Relaxed structures: Ag2O3

In Ag2O3, one Ag atom in 12 was replaced by V or Cr. All runs used one cell of 30 atoms, in which the atoms and the lattice relaxed.

Ag2O3 (Fdd2), relaxed in r2SCAN+rVV10 (our DFT code):
{"group": "Fdd2", "cell": {"a": 10.48, "b": 12.907, "c": 3.62}, "sites": [["Ag", "16b", 0.1179, 0.2034, 0.9988], ["O", "8a", 0, 0, 0.0934], ["O", "16b", 0.0176, 0.3324, 0.1149]]}

Ag2O3 (Fdd2), relaxed in LDA+U (SIESTA):
{"group": "Fdd2", "cell": {"a": 10.479, "b": 12.87, "c": 3.508}, "sites": [["Ag", "16b", 0.1182, 0.2022, 0.0013], ["O", "8a", 0, 0, 0.1111], ["O", "16b", 0.0164, 0.3325, 0.1035]]}

V substituting for Ag in Ag2O3 (Fdd2), 1 in 12, relaxed in r2SCAN (our DFT code):
30
Lattice="5.2292 0.0828 5.4545 5.2667 -0.0202 -5.4894 -5.2099 6.4601 0.0754" pbc="T T T"
O 2.59 3.257 -3.104
O 5.249 0.096 -2.118
Ag 3.972 2.644 -1.847
Ag 1.19 3.905 -1.849
O 2.772 1.076 -1.344
O 2.474 5.413 -1.273
Ag 6.655 0.644 -0.84
Ag -1.366 5.87 -0.849
O -0.177 4.306 -0.377
O 5.311 2.251 -0.206
Ag -1.224 2.625 0.05
Ag 6.489 3.932 0.082
O 8.098 1.103 0.531
O -2.763 5.397 0.554
O 2.965 3.112 0.777
Ag 1.401 0.609 0.928
Ag 3.912 5.883 1.025
O 5.07 0.377 1.389
O 0.254 2.188 1.383
V 4.307 2.308 1.435
O 5.038 4.253 1.489
Ag 1.362 3.822 1.925
O 2.928 1.195 2.238
O 2.445 5.498 2.382
Ag 6.597 0.732 2.704
Ag -1.369 5.93 2.823
O 5.281 2.345 3
O -0.207 4.303 3.207
O 2.533 3.258 4.296
O 0.028 6.494 5.234

V substituting for Ag in Ag2O3 (Fdd2), 1 in 12, relaxed in PBEsol (our DFT code):
30
Lattice="5.1928 0.0803 5.4634 5.2342 -0.0211 -5.5022 -5.1775 6.4187 0.077" pbc="T T T"
O 2.579 3.241 -3.114
O 5.213 0.1 -2.125
Ag 3.949 2.62 -1.853
Ag 1.183 3.884 -1.861
O 2.743 1.068 -1.345
O 2.467 5.378 -1.275
Ag 6.613 0.642 -0.847
Ag -1.36 5.831 -0.85
O -0.167 4.276 -0.382
O 5.27 2.233 -0.222
Ag -1.212 2.605 0.05
Ag 6.444 3.9 0.081
O 8.035 1.095 0.535
O -2.737 5.359 0.561
O 2.924 3.1 0.781
Ag 1.395 0.605 0.929
Ag 3.88 5.841 1.027
O 5.031 0.379 1.385
O 0.243 2.173 1.399
V 4.278 2.294 1.429
O 5.002 4.221 1.492
Ag 1.348 3.797 1.929
O 2.901 1.185 2.237
O 2.436 5.456 2.397
Ag 6.553 0.73 2.696
Ag -1.36 5.888 2.827
O 5.252 2.331 2.997
O -0.192 4.273 3.222
O 2.512 3.223 4.305
O 0.021 6.446 5.248

V substituting for Ag in Ag2O3 (Fdd2), 1 in 12, relaxed in r2SCAN+rVV10 (our DFT code):
30
Lattice="5.2194 0.0804 5.3568 5.2524 -0.0198 -5.3869 -5.1991 6.4585 0.0703" pbc="T T T"
O 2.574 3.247 -3.074
O 5.242 0.078 -2.113
Ag 3.961 2.641 -1.824
Ag 1.193 3.9 -1.805
O 2.774 1.075 -1.309
O 2.47 5.401 -1.225
Ag 6.639 0.645 -0.832
Ag -1.357 5.865 -0.835
O -0.172 4.31 -0.343
O 5.309 2.251 -0.218
Ag -1.222 2.625 0.048
Ag 6.476 3.935 0.073
O 8.083 1.103 0.53
O -2.756 5.396 0.559
O 2.952 3.11 0.74
Ag 1.396 0.609 0.919
Ag 3.905 5.878 1.003
O 5.045 0.38 1.345
O 0.254 2.186 1.374
V 4.29 2.305 1.414
O 5.018 4.246 1.472
Ag 1.363 3.821 1.886
O 2.916 1.2 2.228
O 2.432 5.495 2.344
Ag 6.574 0.73 2.664
Ag -1.365 5.93 2.78
O 5.265 2.342 2.974
O -0.208 4.305 3.151
O 2.537 3.266 4.187
O 0.036 6.491 5.109

V substituting for Ag in Ag2O3 (Fdd2), 1 in 12, relaxed in LDA+U (SIESTA):
30
Lattice="5.1869 0.065 5.2042 5.2525 -0.0161 -5.2648 -5.1902 6.4358 0.073" pbc="T T T"
O 2.552 3.237 -3.072
O 5.229 0.055 -2.142
Ag 3.957 2.601 -1.837
Ag 1.198 3.902 -1.772
O 2.766 1.066 -1.251
O 2.479 5.374 -1.156
Ag 6.621 0.656 -0.855
Ag -1.345 5.827 -0.817
O 5.298 2.239 -0.265
O -0.141 4.294 -0.29
Ag -1.216 2.605 0.036
Ag 6.45 3.933 0.019
O 8.043 1.098 0.528
O -2.729 5.38 0.595
O 2.9 3.09 0.659
Ag 1.394 0.616 0.9
Ag 3.882 5.834 0.957
O 4.986 0.4 1.242
O 0.229 2.171 1.391
V 4.252 2.295 1.356
O 4.974 4.194 1.435
Ag 1.354 3.81 1.82
O 2.895 1.209 2.212
O 2.425 5.458 2.312
Ag 6.538 0.725 2.564
Ag -1.365 5.892 2.715
O 5.233 2.317 2.916
O -0.194 4.277 3.092
O 2.516 3.234 4.008
O 0.016 6.434 4.924

Cr substituting for Ag in Ag2O3 (Fdd2), 1 in 12, relaxed in r2SCAN (our DFT code) (doubtful):
30
Lattice="5.2267 0.1013 5.3995 5.3086 -0.0192 -5.4748 -5.2179 6.4678 0.1051" pbc="T T T"
O 2.594 3.23 -3.094
O 5.272 0.107 -2.109
Ag 1.178 3.935 -1.862
Ag 3.991 2.662 -1.831
O 2.806 1.099 -1.319
O 2.499 5.433 -1.26
Ag 6.682 0.651 -0.839
Ag -1.354 5.893 -0.815
O -0.191 4.312 -0.376
O 5.339 2.27 -0.181
Ag 6.528 3.961 0.042
Ag -1.233 2.628 0.056
O 8.132 1.12 0.509
O -2.768 5.411 0.555
Ag 1.399 0.618 0.89
O 3.049 3.162 0.855
Ag 3.949 5.907 1.005
O 5.053 0.397 1.347
O 0.263 2.188 1.37
Cr 4.345 2.278 1.423
O 5.119 4.307 1.44
Ag 1.385 3.8 1.951
O 2.943 1.196 2.168
O 2.467 5.504 2.344
Ag 6.628 0.751 2.658
Ag -1.377 5.942 2.828
O 5.213 2.381 2.925
O -0.227 4.315 3.217
O 2.513 3.261 4.245
O 0.003 6.55 5.18

Cr substituting for Ag in Ag2O3 (Fdd2), 1 in 12, relaxed in r2SCAN+rVV10 (our DFT code):
30
Lattice="5.2177 0.0989 5.3057 5.294 -0.0162 -5.3744 -5.2057 6.4606 0.0975" pbc="T T T"
O 2.581 3.223 -3.068
O 5.264 0.09 -2.104
Ag 3.981 2.658 -1.81
Ag 1.184 3.926 -1.817
O 2.806 1.099 -1.286
O 2.496 5.417 -1.211
Ag 6.665 0.653 -0.831
Ag -1.345 5.883 -0.806
O -0.184 4.312 -0.343
O 5.338 2.269 -0.196
Ag 6.516 3.962 0.034
Ag -1.232 2.626 0.054
O 8.115 1.121 0.51
O -2.759 5.406 0.56
O 3.038 3.16 0.812
Ag 1.394 0.619 0.885
Ag 3.943 5.898 0.984
O 5.031 0.398 1.309
O 0.26 2.184 1.363
Cr 4.33 2.277 1.4
O 5.099 4.295 1.425
Ag 1.383 3.801 1.903
O 2.931 1.205 2.16
O 2.456 5.496 2.308
Ag 6.602 0.748 2.622
Ag -1.373 5.938 2.785
O 5.202 2.377 2.902
O -0.227 4.314 3.159
O 2.52 3.266 4.139
O 0.014 6.539 5.058

Cr substituting for Ag in Ag2O3 (Fdd2), 1 in 12, relaxed in HSE06 (our DFT code):
30
Lattice="5.2167 0.0969 5.5902 5.2495 -0.0058 -5.6209 -5.1771 6.3681 0.0756" pbc="T T T"
O 2.62 3.215 -3.094
O 5.233 0.146 -2.067
Ag 1.161 3.876 -1.937
Ag 3.966 2.653 -1.821
O 2.782 1.089 -1.377
O 2.45 5.383 -1.368
Ag -1.358 5.814 -0.862
Ag 6.619 0.633 -0.81
O -0.212 4.236 -0.482
O 5.318 2.225 -0.156
Ag -1.222 2.574 0.031
Ag 6.49 3.887 0.069
O 8.063 1.091 0.519
O -2.757 5.317 0.498
Ag 1.39 0.597 0.91
O 3.005 3.135 0.971
Ag 3.918 5.819 1.042
O 0.262 2.154 1.35
O 5.076 0.364 1.506
Cr 4.348 2.291 1.488
O 5.106 4.25 1.454
Ag 1.369 3.72 2.041
O 2.919 1.154 2.178
O 2.453 5.425 2.391
Ag 6.615 0.741 2.782
Ag -1.368 5.869 2.862
O 5.274 2.359 3.007
O -0.219 4.26 3.31
O 2.532 3.2 4.435
O 0.023 6.444 5.4

Cr substituting for Ag in Ag2O3 (Fdd2), 1 in 12, relaxed in LDA+U (SIESTA):
30
Lattice="5.1811 0.0825 5.1598 5.2905 -0.0044 -5.2594 -5.1887 6.4173 0.0947" pbc="T T T"
O 2.556 3.21 -3.081
O 5.239 0.071 -2.143
Ag 3.97 2.614 -1.832
Ag 1.201 3.92 -1.79
O 2.782 1.09 -1.235
O 2.512 5.378 -1.149
Ag 6.635 0.665 -0.861
Ag -1.329 5.829 -0.792
O 5.309 2.251 -0.252
O -0.141 4.28 -0.296
Ag -1.225 2.594 0.035
Ag 6.484 3.951 -0.023
O 8.063 1.116 0.507
O -2.72 5.372 0.599
O 3.002 3.159 0.727
Ag 1.392 0.625 0.871
Ag 3.913 5.837 0.942
O 4.985 0.414 1.219
Cr 4.298 2.275 1.337
O 0.231 2.163 1.38
O 5.048 4.219 1.391
Ag 1.367 3.782 1.832
O 2.925 1.228 2.132
O 2.448 5.449 2.292
Ag 6.557 0.746 2.526
Ag -1.366 5.888 2.72
O 5.199 2.347 2.849
O -0.213 4.268 3.098
O 2.49 3.215 3.958
O -0.006 6.448 4.887
